Crystal record: BiVO4 (Cmmm)

BiVO4 was built from GaVO4 (Cmmm; itself made from GeO2 by substitution) by replacing Ga by Bi.

How was it computed?
PBEsol: plane-wave DFT (VASP), gave the structure
PET-OMat-S: machine-learned potential, relaxed for itself

Computing times, on virtual CPUs of a shared server
Method | k-points | One run
PBEsol (VASP) | 8×8×13 | 3.1 min on 1 CPU
MS2 (VASP) | 8×8×13 | 4.2 min on 2 CPUs
PET-OMat-S | n/a | under 1 s on 1 CPU
One run is the wall time to compute the 6-atom cell from scratch, at fixed geometry with those k-points, plus any analysis of its bands, orbitals and charges, which differs between methods.

A machine-learned potential finds that this structure, once disturbed, distorts and gains at least 210 meV per atom. The density of states is a broadened average over interpolated bands, and can be 20% or more from the value at the Fermi level itself. The orbitals' densities at the program's own Fermi level add up to more than the PBEsol density of states. Two such values in three are over 10% too low, and some by half.

Where are the atoms?
The crystal is orthorhombic (Cmmm). Its primitive cell in JSON:
{"lattice_angstrom": [[3.5186, -3.4894, 0.0], [3.5186, 3.4894, 0.0], [0.0, 0.0, 3.098]], "species": ["O", "O", "O", "O", "V", "Bi"], "fractional": [[0.2596, 0.7404, 0.0], [0.8282, 0.8282, 0.5], [0.7404, 0.2596, 0.0], [0.1718, 0.1718, 0.5], [0.0, 0.0, 0.0], [0.5, 0.5, 0.5]]}

What does the calculation predict?
Property | Method and value
Formation energy (eV/atom) | PBEsol gives −1.726
Volume per atom (Å³) | PBEsol gives 12.68, PET-OMat-S gives 13.33
Bulk modulus (GPa) | PET-OMat-S gives 147
Density of states at E_F (states/eV per atom) | PBEsol gives 0.10

It has no band gap in PBEsol, and the states at the Fermi level are mainly V d and O p.

What has been measured?
A sample of this composition has been made, with a cell that fits C2/c (quoted by Mohamed et al., 2019).

What is known of its stability?
At 0 K, PET-OMat-S finds it unstable, with imaginary vibration at the zone centre (down to 339i cm⁻¹).